Relaxed structures: Mo3SSe5

Biaxial strain was applied to Mo3SSe5 in the (001) plane. Positive strain is tensile. Indices refer to the conventional cell of the ordered crystal (Cm). The atoms and the rest of the lattice relaxed, so that the only stress is the imposed one.

Mo3SSe5 (Cm), relaxed in r2SCAN+D3(BJ) (VASP):
{"group": "Cm", "cell": {"a": 13.025, "b": 3.283, "c": 9.961, "beta": 122.12}, "sites": [["Mo", "2a", 0.0534, 0.5, 0.1116], ["Mo", "2a", 0.2235, 0, 0.4475], ["Mo", "2a", 0.3863, 0.5, 0.7751], ["S", "2a", 0.1731, 0.5, 0.5807], ["Se", "2a", 0.0572, 0.5, 0.8607], ["Se", "2a", 0.2238, 0, 0.1944], ["Se", "2a", 0.3265, 0, 0.9145], ["Se", "2a", 0.3946, 0.5, 0.5278], ["Se", "2a", 0.4964, 0.5, 0.2541]]}

Mo3SSe5 (Cm), relaxed in rev-vdW-DF2 (VASP):
{"group": "Cm", "cell": {"a": 13.03, "b": 3.284, "c": 9.963, "beta": 122.13}, "sites": [["Mo", "2a", 0.1138, 0, 0.2248], ["Mo", "2a", 0.2766, 0.5, 0.5525], ["Mo", "2a", 0.4466, 0, 0.8885], ["S", "2a", 0.3279, 0, 0.4191], ["Se", "2a", 0.0049, 0, 0.7456], ["Se", "2a", 0.1041, 0, 0.4725], ["Se", "2a", 0.1748, 0.5, 0.0851], ["Se", "2a", 0.275, 0.5, 0.8059], ["Se", "2a", 0.4416, 0, 0.1397]]}

Mo3SSe5 (Cm), -1.5% biaxial strain in the (001) plane, relaxed in r2SCAN+D3(BJ) (VASP):
{"group": "Cm", "cell": {"a": 12.829, "b": 3.233, "c": 9.937, "beta": 121.45}, "sites": [["Mo", "2a", 0.1142, 0, 0.2255], ["Mo", "2a", 0.2767, 0.5, 0.553], ["Mo", "2a", 0.4468, 0, 0.889], ["S", "2a", 0.3289, 0, 0.4189], ["Se", "2a", 0.0054, 0, 0.7456], ["Se", "2a", 0.103, 0, 0.472], ["Se", "2a", 0.1754, 0.5, 0.0848], ["Se", "2a", 0.274, 0.5, 0.8054], ["Se", "2a", 0.4408, 0, 0.1395]]}

Mo3SSe5 (Cm), -1.5% biaxial strain in the (001) plane, relaxed in rev-vdW-DF2 (VASP):
{"group": "Cm", "cell": {"a": 12.835, "b": 3.234, "c": 9.936, "beta": 121.43}, "sites": [["Mo", "2a", 0.1143, 0, 0.2255], ["Mo", "2a", 0.2768, 0.5, 0.5529], ["Mo", "2a", 0.4469, 0, 0.8892], ["S", "2a", 0.3299, 0, 0.4186], ["Se", "2a", 0.0067, 0, 0.7451], ["Se", "2a", 0.1017, 0, 0.4723], ["Se", "2a", 0.1767, 0.5, 0.0843], ["Se", "2a", 0.2727, 0.5, 0.8059], ["Se", "2a", 0.4396, 0, 0.14]]}

Mo3SSe5 (Cm), -0.75% biaxial strain in the (001) plane, relaxed in r2SCAN+D3(BJ) (VASP):
{"group": "Cm", "cell": {"a": 12.927, "b": 3.258, "c": 9.946, "beta": 121.78}, "sites": [["Mo", "2a", 0.114, 0, 0.2252], ["Mo", "2a", 0.2766, 0.5, 0.5527], ["Mo", "2a", 0.4467, 0, 0.8887], ["S", "2a", 0.3279, 0, 0.4191], ["Se", "2a", 0.0045, 0, 0.7457], ["Se", "2a", 0.1042, 0, 0.4722], ["Se", "2a", 0.1744, 0.5, 0.0851], ["Se", "2a", 0.2751, 0.5, 0.8056], ["Se", "2a", 0.4418, 0, 0.1394]]}

Mo3SSe5 (Cm), -0.75% biaxial strain in the (001) plane, relaxed in rev-vdW-DF2 (VASP):
{"group": "Cm", "cell": {"a": 12.932, "b": 3.259, "c": 9.949, "beta": 121.78}, "sites": [["Mo", "2a", 0.114, 0, 0.2251], ["Mo", "2a", 0.2767, 0.5, 0.5527], ["Mo", "2a", 0.4468, 0, 0.8888], ["S", "2a", 0.3289, 0, 0.4188], ["Se", "2a", 0.0058, 0, 0.7453], ["Se", "2a", 0.1029, 0, 0.4724], ["Se", "2a", 0.1758, 0.5, 0.0847], ["Se", "2a", 0.2739, 0.5, 0.8059], ["Se", "2a", 0.4406, 0, 0.1398]]}

Mo3SSe5 (Cm), +0.75% biaxial strain in the (001) plane, relaxed in r2SCAN+D3(BJ) (VASP):
{"group": "Cm", "cell": {"a": 13.122, "b": 3.307, "c": 9.971, "beta": 122.43}, "sites": [["Mo", "2a", 0.1135, 0, 0.2246], ["Mo", "2a", 0.2764, 0.5, 0.5523], ["Mo", "2a", 0.4465, 0, 0.8881], ["S", "2a", 0.3259, 0, 0.4194], ["Se", "2a", 0.0026, 0, 0.746], ["Se", "2a", 0.1066, 0, 0.4725], ["Se", "2a", 0.1725, 0.5, 0.0857], ["Se", "2a", 0.2774, 0.5, 0.8057], ["Se", "2a", 0.4438, 0, 0.1393]]}

Mo3SSe5 (Cm), +0.75% biaxial strain in the (001) plane, relaxed in rev-vdW-DF2 (VASP):
{"group": "Cm", "cell": {"a": 13.128, "b": 3.308, "c": 9.976, "beta": 122.45}, "sites": [["Mo", "2a", 0.1136, 0, 0.2246], ["Mo", "2a", 0.2765, 0.5, 0.5522], ["Mo", "2a", 0.4465, 0, 0.8881], ["S", "2a", 0.3269, 0, 0.4193], ["Se", "2a", 0.004, 0, 0.7457], ["Se", "2a", 0.1053, 0, 0.4727], ["Se", "2a", 0.1738, 0.5, 0.0854], ["Se", "2a", 0.2762, 0.5, 0.806], ["Se", "2a", 0.4426, 0, 0.1396]]}

Mo3SSe5 (Cm), +1.5% biaxial strain in the (001) plane, relaxed in r2SCAN+D3(BJ) (VASP):
{"group": "Cm", "cell": {"a": 13.22, "b": 3.332, "c": 9.98, "beta": 122.72}, "sites": [["Mo", "2a", 0.1133, 0, 0.2244], ["Mo", "2a", 0.2763, 0.5, 0.5521], ["Mo", "2a", 0.4463, 0, 0.8878], ["S", "2a", 0.3248, 0, 0.4195], ["Se", "2a", 0.0016, 0, 0.746], ["Se", "2a", 0.1079, 0, 0.4728], ["Se", "2a", 0.1715, 0.5, 0.0858], ["Se", "2a", 0.2786, 0.5, 0.8059], ["Se", "2a", 0.4449, 0, 0.1394]]}

Mo3SSe5 (Cm), +1.5% biaxial strain in the (001) plane, relaxed in rev-vdW-DF2 (VASP):
{"group": "Cm", "cell": {"a": 13.225, "b": 3.333, "c": 9.986, "beta": 122.75}, "sites": [["Mo", "2a", 0.0536, 0.5, 0.1122], ["Mo", "2a", 0.2236, 0, 0.448], ["Mo", "2a", 0.3866, 0.5, 0.7757], ["S", "2a", 0.1742, 0.5, 0.5806], ["Se", "2a", 0.0563, 0.5, 0.8603], ["Se", "2a", 0.2226, 0, 0.1938], ["Se", "2a", 0.3272, 0, 0.9144], ["Se", "2a", 0.3934, 0.5, 0.527], ["Se", "2a", 0.4971, 0.5, 0.2542]]}

Mo3SSe5 (Cm), +1.5% biaxial strain in the (001) plane, other dimensions held, relaxed in r2SCAN+D3(BJ) (VASP):
{"group": "Cm", "cell": {"a": 13.22, "b": 3.332, "c": 10.003, "beta": 122.51}, "sites": [["Mo", "2a", 0.1135, 0, 0.2246], ["Mo", "2a", 0.2764, 0.5, 0.5521], ["Mo", "2a", 0.4464, 0, 0.8879], ["S", "2a", 0.3246, 0, 0.4193], ["Se", "2a", 0.0013, 0, 0.7458], ["Se", "2a", 0.1081, 0, 0.4729], ["Se", "2a", 0.1712, 0.5, 0.0856], ["Se", "2a", 0.2788, 0.5, 0.806], ["Se", "2a", 0.4452, 0, 0.1395]]}

Mo3SSe5 (Cm), +1.5% biaxial strain in the (001) plane, other dimensions held, relaxed in rev-vdW-DF2 (VASP):
{"group": "Cm", "cell": {"a": 13.226, "b": 3.333, "c": 10.006, "beta": 122.51}, "sites": [["Mo", "2a", 0.1135, 0, 0.2245], ["Mo", "2a", 0.2764, 0.5, 0.5521], ["Mo", "2a", 0.4464, 0, 0.8879], ["S", "2a", 0.3256, 0, 0.4191], ["Se", "2a", 0.0026, 0, 0.7455], ["Se", "2a", 0.1068, 0, 0.4731], ["Se", "2a", 0.1725, 0.5, 0.0852], ["Se", "2a", 0.2776, 0.5, 0.8063], ["Se", "2a", 0.444, 0, 0.1399]]}
